Relaxed structures: MgLaZn2In

Films of MgLaZn2In with (100) faces were cut to different thicknesses. Each has the bulk's composition, and bare surfaces. The in-plane lattice was held at the bulk's, and all atoms relaxed.

MgLaZn2In (I-4m2), relaxed in r2SCAN+D4+SOC:
{"group": "I-4m2", "cell": {"a": 4.417, "c": 11.409}, "sites": [["In", "2c", 0, 0.5, 0.25], ["La", "2a", 0, 0, 0], ["Mg", "2d", 0, 0.5, 0.75], ["Zn", "4e", 0, 0, 0.3935]]}

The (100) surface of MgLaZn2In (I-4m2), 4.4 Å film, relaxed in r2SCAN:
10
Lattice="11.4465 0 0 0 4.4324 0 0 0 15.1906" pbc="T T F"
Mg 8.598 0 6.164
Zn 10.365 2.216 6.348
In 2.825 0 6.813
Zn 1.352 2.216 6.813
La 5.477 2.216 6.834
Zn 7.075 0 8.378
La 11.2 0 8.356
In 8.548 2.216 8.378
Zn 4.642 0 8.843
Mg 2.874 2.216 9.026

The (100) surface of MgLaZn2In (I-4m2), 4.4 Å film, relaxed in PBEsol:
10
Lattice="11.3642 0 0 0 4.3842 0 0 0 15.1906" pbc="T T F"
Mg 8.466 0 6.169
Zn 10.236 2.192 6.333
In 2.885 0 6.648
Zn 1.345 2.192 6.688
La 5.479 2.192 6.92
La 11.161 0 8.27
Zn 7.027 0 8.502
In 8.567 2.192 8.543
Zn 4.554 0 8.858
Mg 2.784 2.192 9.021

The (100) surface of MgLaZn2In (I-4m2), 4.4 Å film, relaxed in r2SCAN+D4+SOC:
10
Lattice="11.4102 0 0 0 4.4168 0 0 0 15.1906" pbc="T T F"
Mg 8.553 0 6.172
Zn 10.319 2.208 6.352
In 2.83 0 6.774
Zn 1.348 2.208 6.784
La 5.476 2.208 6.83
Zn 7.053 0 8.406
La 11.181 0 8.36
In 8.535 2.208 8.417
Zn 4.614 0 8.839
Mg 2.848 2.208 9.019

The (100) surface of MgLaZn2In (I-4m2), 6.6 Å film, relaxed in r2SCAN:
15
Lattice="11.4465 0 0 0 4.4324 0 0 0 17.3811" pbc="T T F"
In 2.928 0 6.35
Zn 1.346 2.216 6.503
Mg 8.604 0 6.583
La 5.513 2.216 6.59
Zn 10.337 2.216 6.678
La 0.114 0 8.691
Zn 4.406 0 8.691
Zn 6.814 0 8.691
Mg 2.883 2.216 8.691
In 8.449 2.216 8.691
Zn 10.337 2.216 10.703
Mg 8.604 0 10.798
La 5.513 2.216 10.791
Zn 1.346 2.216 10.878
In 2.928 0 11.031

The (100) surface of MgLaZn2In (I-4m2), 6.6 Å film, relaxed in PBEsol:
15
Lattice="11.3642 0 0 0 4.3842 0 0 0 17.3811" pbc="T T F"
In 2.921 0 6.361
Zn 1.331 2.192 6.508
Mg 8.531 0 6.559
La 5.489 2.192 6.634
Zn 10.261 2.192 6.701
La 0.104 0 8.691
Zn 4.376 0 8.691
Zn 6.77 0 8.691
Mg 2.851 2.192 8.691
In 8.382 2.192 8.691
La 5.489 2.192 10.747
Zn 10.261 2.192 10.68
Mg 8.531 0 10.822
Zn 1.331 2.192 10.873
In 2.921 0 11.02

The (100) surface of MgLaZn2In (I-4m2), 6.6 Å film, relaxed in r2SCAN+D4+SOC:
15
Lattice="11.4102 0 0 0 4.4168 0 0 0 17.3811" pbc="T T F"
In 2.92 0 6.356
Zn 1.34 2.208 6.503
Mg 8.573 0 6.578
La 5.502 2.208 6.587
Zn 10.301 2.208 6.676
La 0.109 0 8.691
Zn 4.394 0 8.691
Zn 6.797 0 8.691
Mg 2.874 2.208 8.691
In 8.426 2.208 8.691
Zn 10.301 2.208 10.705
Mg 8.573 0 10.803
La 5.502 2.208 10.794
Zn 1.34 2.208 10.878
In 2.92 0 11.025

The (100) surface of MgLaZn2In (I-4m2), 8.8 Å film, relaxed in r2SCAN:
20
Lattice="11.4465 0 0 0 4.4324 0 0 0 19.5717" pbc="T T F"
Mg 8.631 0 6.444
In 2.935 0 6.517
Zn 1.413 2.216 6.604
Zn 10.366 2.216 6.568
La 5.46 2.216 6.676
Zn 6.868 0 8.519
La 0.025 0 8.583
In 8.48 2.216 8.572
Zn 4.459 0 8.82
Mg 2.874 2.216 8.887
Mg 8.598 0 10.684
Zn 10.182 2.216 10.752
In 2.757 0 10.999
La 5.748 2.216 10.988
Zn 1.144 2.216 11.053
La 11.184 0 12.896
Zn 4.642 0 13.004
Zn 7.136 0 12.968
Mg 2.908 2.216 13.128
In 8.658 2.216 13.055

The (100) surface of MgLaZn2In (I-4m2), 8.8 Å film, relaxed in PBEsol:
20
Lattice="11.3642 0 0 0 4.3842 0 0 0 19.5717" pbc="T T F"
Mg 8.546 0 6.446
In 2.933 0 6.532
Zn 1.392 2.192 6.614
Zn 10.285 2.192 6.592
La 5.448 2.192 6.718
Zn 6.818 0 8.543
La 0.017 0 8.596
In 8.417 2.192 8.592
Zn 4.431 0 8.838
Mg 2.851 2.192 8.881
Mg 8.533 0 10.691
Zn 10.113 2.192 10.734
In 2.735 0 10.98
Zn 1.136 2.192 11.028
La 5.699 2.192 10.976
La 11.13 0 12.854
Zn 4.603 0 12.98
Zn 7.074 0 12.957
In 8.615 2.192 13.04
Mg 2.864 2.192 13.125

The (100) surface of MgLaZn2In (I-4m2), 8.8 Å film, relaxed in r2SCAN+D4+SOC:
20
Lattice="11.4102 0 0 0 4.4168 0 0 0 19.5717" pbc="T T F"
Mg 8.595 0 6.444
In 2.928 0 6.518
Zn 1.404 2.208 6.601
Zn 10.326 2.208 6.567
La 5.453 2.208 6.673
Zn 6.85 0 8.53
La 0.022 0 8.585
In 8.457 2.208 8.582
Zn 4.447 0 8.819
Mg 2.865 2.208 8.88
Mg 8.57 0 10.692
Zn 10.152 2.208 10.752
In 2.751 0 10.99
Zn 1.145 2.208 11.041
La 5.727 2.208 10.986
La 11.159 0 12.899
Zn 4.621 0 13.004
Zn 7.109 0 12.971
Mg 2.89 2.208 13.128
In 8.633 2.208 13.053
